Hexagonal Ta4AuC2As from first principles

The starting structure is a calculated one from the Open Quantum Materials Database.

We optimised the atoms and lattice with plane-wave r2SCAN in our DFT code, keeping the symmetry. We then ran the hybrid HISS (our DFT code) on the result. For comparison we relaxed it with PBEsol (our DFT code) and the machine-learned potential PET-OMat-S.

Computing times, on virtual CPUs of a shared AMD EPYC server
Method | k-points | One run
r2SCAN (our DFT code) | 14×14×3 | 78 s on 1 CPU
r2SCAN (VASP) | 14×14×3 | not given
PBEsol (our DFT code) | 14×14×3 | 52 s on 1 CPU
r2SCAN+SOC (our DFT code) | 14×14×3 | 2.7 min on 1 CPU
HSE06 (our DFT code) | 13×13×3 | 72 s on 8 CPUs
HISS (our DFT code) | 13×13×3 | 65 s on 8 CPUs
PET-OMat-S | n/a | under 1 s on 1 CPU
One run is the wall time to compute the 8-atom cell from scratch, at fixed geometry with those k-points, plus any analysis of its bands, orbitals and charges, which differs between methods.

The formation energy's elemental references include diamond-cubic C. HISS tends to make a metal's bands too wide and its moments too large, so a GGA is often nearer to measurement. HISS is a doubly range-separated hybrid on PBE, with exact exchange only at middle range. The density of states is a broadened average over interpolated bands, and can be 20% or more from the value at the Fermi level itself.

data_Ta4AuC2As
_symmetry_space_group_name_H-M 'P-6m2'
_symmetry_Int_Tables_number 187
_cell_length_a 3.257
_cell_length_b 3.257
_cell_length_c 12.616
_cell_angle_alpha 90
_cell_angle_beta 90
_cell_angle_gamma 120
loop_
_atom_site_label
_atom_site_fract_x
_atom_site_fract_y
_atom_site_fract_z
C1 0.3333 0.6667 0.2599
As1 0 0 0.5
Ta1 0.6667 0.3333 0.353
Ta2 0 0 0.1724
Au1 0.6667 0.3333 0

Property | r2SCAN | PBEsol | PET-OMat-S | HISS
Formation energy (eV/atom) | −0.594 | −0.575 | −0.526 | n/a
Volume per atom (Å³) | 14.49 | 14.24 | 14.69 | n/a
Bulk modulus (GPa) | n/a | 235 | 206 | n/a
Density of states at E_F (states/eV per atom) | 0.30 | 0.36 | n/a | 0.22
Shear modulus (GPa) | n/a | 116 | 98 | n/a
Debye temperature from elasticity (K) | n/a | 382 | 353 | n/a
Highest phonon at Γ (cm⁻¹) | n/a | 667 | 653 | n/a

It has no band gap in r2SCAN, and the states at the Fermi level are mainly Ta d. It has none in HSE06 or HISS either.

At 0 K, PBEsol finds no imaginary vibration at the zone centre.